Relaxed structures: Ta7Nb5

In Ta7Nb5, one Nb atom in 10 (site 3 of 3) was replaced by Ti, Zr or Mo. All runs used one cell of 24 atoms, in which the atoms and the lattice relaxed.

Ta7Nb5 (Cmmm), relaxed in r2SCAN:
{"group": "Cmmm", "cell": {"a": 6.618, "b": 19.808, "c": 3.304}, "sites": [["Nb", "2b", 0, 0.5, 0], ["Nb", "4f", 0.25, 0.25, 0.5], ["Nb", "4i", 0, 0.3311, 0], ["Ta", "2a", 0, 0, 0], ["Ta", "4i", 0, 0.1654, 0], ["Ta", "8q", 0.2471, 0.417, 0.5]]}

Ta7Nb5 (Cmmm), relaxed in PBEsol:
{"group": "Cmmm", "cell": {"a": 6.563, "b": 19.625, "c": 3.28}, "sites": [["Nb", "2b", 0, 0.5, 0], ["Nb", "4f", 0.25, 0.25, 0.5], ["Nb", "4i", 0, 0.3314, 0], ["Ta", "2a", 0, 0, 0], ["Ta", "4i", 0, 0.1657, 0], ["Ta", "8q", 0.2475, 0.4168, 0.5]]}

Ta7Nb5 (Cmmm), relaxed in HSE06:
{"group": "Cmmm", "cell": {"a": 6.621, "b": 19.809, "c": 3.296}, "sites": [["Nb", "2b", 0, 0.5, 0], ["Nb", "4f", 0.25, 0.25, 0.5], ["Nb", "4i", 0, 0.3301, 0], ["Ta", "2a", 0, 0, 0], ["Ta", "4i", 0, 0.1659, 0], ["Ta", "8q", 0.2449, 0.4171, 0.5]]}

Ti substituting for Nb (site 3 of 3) in Ta7Nb5 (Cmmm), 1 in 10, relaxed in r2SCAN:
24
Lattice="0 0 -6.6019 -6.6143 0 0 3.3072 9.8975 0" pbc="T T T"
Ta -4.943 1.645 -4.958
Ta -1.671 1.645 -4.958
Nb -4.951 4.943 -4.944
Nb -1.664 4.943 -4.944
Ta -1.639 8.26 -4.943
Ta 1.639 8.26 -4.943
Ta 0 0.011 -3.301
Nb -3.307 3.337 -3.301
Ta 0 3.273 -3.301
Ta -3.307 6.619 -3.301
Nb 0 6.552 -3.301
Nb 0 9.896 -3.301
Nb -4.951 4.943 -1.658
Nb -1.664 4.943 -1.658
Ta -1.639 8.26 -1.659
Ta 1.639 8.26 -1.659
Ta -4.943 1.645 -1.644
Ta -1.671 1.645 -1.644
Nb -3.307 3.344 0
Ta 0 3.314 0
Ti 0 6.546 0
Ta -3.307 6.619 0
Ta -3.307 9.894 0
Nb 0 9.869 0

Ti substituting for Nb (site 3 of 3) in Ta7Nb5 (Cmmm), 1 in 10, relaxed in PBEsol:
24
Lattice="0 0 -6.555 -6.5567 0 0 3.2783 9.8072 0" pbc="T T T"
Ta -4.902 1.632 -4.923
Ta -1.655 1.632 -4.923
Nb -4.91 4.901 -4.91
Nb -1.647 4.901 -4.91
Ta -1.626 8.18 -4.909
Ta 1.626 8.18 -4.909
Ta 0 0.009 -3.278
Ta 0 3.249 -3.278
Nb -3.278 3.302 -3.278
Nb 0 6.497 -3.278
Ta -3.278 6.557 -3.278
Nb 0 9.804 -3.278
Ta -4.902 1.632 -1.632
Ta -1.655 1.632 -1.632
Nb -4.91 4.901 -1.645
Nb -1.647 4.901 -1.645
Ta -1.626 8.18 -1.646
Ta 1.626 8.18 -1.646
Nb -3.278 3.309 0
Ta 0 3.287 0
Ti 0 6.487 0
Ta -3.278 6.556 0
Ta -3.278 9.805 0
Nb 0 9.779 0

Ti substituting for Nb (site 3 of 3) in Ta7Nb5 (Cmmm), 1 in 10, relaxed in HSE06:
24
Lattice="0 0 -6.5938 -6.6162 0 0 3.3081 9.8886 0" pbc="T T T"
Ta -4.933 1.645 -4.955
Ta -1.683 1.645 -4.955
Nb -4.945 4.934 -4.934
Nb -1.671 4.934 -4.934
Ta -1.623 8.257 -4.933
Ta 1.623 8.257 -4.933
Nb -3.308 0 -3.297
Ta 0 0.022 -3.297
Nb -3.308 3.348 -3.297
Ta 0 3.266 -3.297
Nb 0 6.528 -3.297
Ta -3.308 6.604 -3.297
Nb -4.945 4.934 -1.66
Nb -1.671 4.934 -1.66
Ta -1.623 8.257 -1.66
Ta 1.623 8.257 -1.66
Ta -4.933 1.645 -1.639
Ta -1.683 1.645 -1.639
Ta 0 3.332 0
Nb -3.308 3.361 0
Ti 0 6.512 0
Ta -3.308 6.601 0
Ta -3.308 9.885 0
Nb 0 9.858 0

Zr substituting for Nb (site 3 of 3) in Ta7Nb5 (Cmmm), 1 in 10, relaxed in r2SCAN:
24
Lattice="0 0 -6.6256 -6.6404 0 0 3.3202 9.9382 0" pbc="T T T"
Ta -4.96 1.651 -4.977
Ta -1.68 1.651 -4.977
Nb -4.95 4.931 -4.945
Nb -1.69 4.931 -4.945
Ta -1.672 8.326 -4.936
Ta 1.672 8.326 -4.936
Ta 0 0.027 -3.313
Nb -3.32 3.347 -3.313
Ta 0 3.285 -3.313
Ta -3.32 6.648 -3.313
Nb 0 6.587 -3.313
Nb 0 9.937 -3.313
Nb -4.95 4.931 -1.681
Nb -1.69 4.931 -1.681
Ta -1.672 8.326 -1.689
Ta 1.672 8.326 -1.689
Ta -4.96 1.651 -1.649
Ta -1.68 1.651 -1.649
Ta 0 0.005 0
Ta 0 3.289 0
Nb -3.32 3.354 0
Zr 0 6.568 0
Ta -3.32 6.652 0
Nb 0 9.927 0

Zr substituting for Nb (site 3 of 3) in Ta7Nb5 (Cmmm), 1 in 10, relaxed in PBEsol:
24
Lattice="0 0 -6.5759 -6.5835 0 0 3.2918 9.8436 0" pbc="T T T"
Ta -4.92 1.637 -4.939
Ta -1.664 1.637 -4.939
Nb -4.911 4.89 -4.91
Nb -1.672 4.89 -4.91
Ta -1.657 8.239 -4.903
Ta 1.657 8.239 -4.903
Ta 0 0.024 -3.288
Nb -3.292 3.311 -3.288
Ta 0 3.261 -3.288
Nb 0 6.527 -3.288
Ta -3.292 6.582 -3.288
Nb 0 9.84 -3.288
Nb -4.911 4.89 -1.666
Nb -1.672 4.89 -1.666
Ta -1.657 8.239 -1.673
Ta 1.657 8.239 -1.673
Ta -4.92 1.637 -1.637
Ta -1.664 1.637 -1.637
Ta 0 0.004 0
Nb -3.292 3.318 0
Ta 0 3.262 0
Zr 0 6.509 0
Ta -3.292 6.586 0
Nb 0 9.834 0

Zr substituting for Nb (site 3 of 3) in Ta7Nb5 (Cmmm), 1 in 10, relaxed in HSE06:
24
Lattice="0 0 -6.6228 -6.6385 0 0 3.3192 9.9288 0" pbc="T T T"
Ta -4.947 1.649 -4.978
Ta -1.691 1.649 -4.978
Nb -4.941 4.919 -4.941
Nb -1.698 4.919 -4.941
Ta -1.657 8.326 -4.926
Ta 1.657 8.326 -4.926
Ta 0 0.037 -3.311
Ta 0 3.283 -3.311
Nb -3.319 3.365 -3.311
Ta -3.319 6.634 -3.311
Nb 0 6.563 -3.311
Nb 0 9.928 -3.311
Nb -4.941 4.919 -1.682
Nb -1.698 4.919 -1.682
Ta -1.657 8.326 -1.697
Ta 1.657 8.326 -1.697
Ta -4.947 1.649 -1.645
Ta -1.691 1.649 -1.645
Ta 0 0.005 0
Ta 0 3.291 0
Nb -3.319 3.372 0
Zr 0 6.544 0
Ta -3.319 6.634 0
Nb 0 9.913 0

Mo substituting for Nb (site 3 of 3) in Ta7Nb5 (Cmmm), 1 in 10, relaxed in r2SCAN:
24
Lattice="0 0 -6.5961 -6.6075 0 0 3.3037 9.8731 0" pbc="T T T"
Nb -1.63 4.962 -4.965
Nb 1.63 4.962 -4.965
Ta -1.611 8.206 -4.97
Ta 1.611 8.206 -4.97
Ta -4.938 1.641 -4.943
Ta -1.669 1.641 -4.943
Nb -3.304 -0.001 -3.298
Nb -3.304 3.341 -3.298
Ta 0 3.266 -3.298
Nb 0 6.536 -3.298
Ta -3.304 6.604 -3.298
Ta -3.304 9.853 -3.298
Ta -4.938 1.641 -1.653
Ta -1.669 1.641 -1.653
Nb -1.63 4.962 -1.632
Nb 1.63 4.962 -1.632
Ta -1.611 8.206 -1.626
Ta 1.611 8.206 -1.626
Nb -3.304 0.02 0
Nb -3.304 3.342 0
Ta 0 3.252 0
Ta -3.304 6.605 0
Mo 0 6.561 0
Ta -3.304 9.865 0

Mo substituting for Nb (site 3 of 3) in Ta7Nb5 (Cmmm), 1 in 10, relaxed in PBEsol:
24
Lattice="0 0 -6.5443 -6.5483 0 0 3.2742 9.7967 0" pbc="T T T"
Ta -4.896 1.63 -4.905
Ta -1.653 1.63 -4.905
Nb -1.619 4.92 -4.923
Nb 1.619 4.92 -4.923
Ta -1.602 8.144 -4.928
Ta 1.602 8.144 -4.928
Ta 0 3.248 -3.272
Nb -3.274 3.309 -3.272
Ta -3.274 6.546 -3.272
Nb 0 6.49 -3.272
Ta -3.274 9.778 -3.272
Nb 0 9.794 -3.272
Ta -4.896 1.63 -1.64
Ta -1.653 1.63 -1.64
Nb -1.619 4.92 -1.621
Nb 1.619 4.92 -1.621
Ta -1.602 8.144 -1.616
Ta 1.602 8.144 -1.616
Nb -3.274 0.014 0
Ta 0 3.24 0
Nb -3.274 3.312 0
Ta -3.274 6.547 0
Mo 0 6.512 0
Ta -3.274 9.789 0

Mo substituting for Nb (site 3 of 3) in Ta7Nb5 (Cmmm), 1 in 10, relaxed in HSE06:
24
Lattice="0 0 -6.5807 -6.6106 0 0 3.3053 9.8732 0" pbc="T T T"
Nb -1.626 4.968 -4.955
Nb 1.626 4.968 -4.955
Ta -1.596 8.2 -4.962
Ta 1.596 8.2 -4.962
Ta -4.927 1.64 -4.93
Ta -1.684 1.64 -4.93
Nb -3.305 0.005 -3.29
Ta 0 3.27 -3.29
Nb -3.305 3.358 -3.29
Nb 0 6.518 -3.29
Ta -3.305 6.596 -3.29
Ta -3.305 9.849 -3.29
Ta -4.927 1.64 -1.65
Ta -1.684 1.64 -1.65
Nb -1.626 4.968 -1.625
Nb 1.626 4.968 -1.625
Ta -1.596 8.2 -1.619
Ta 1.596 8.2 -1.619
Nb -3.305 0.029 0
Ta 0 3.248 0
Nb -3.305 3.356 0
Mo 0 6.547 0
Ta -3.305 6.599 0
Ta -3.305 9.866 0
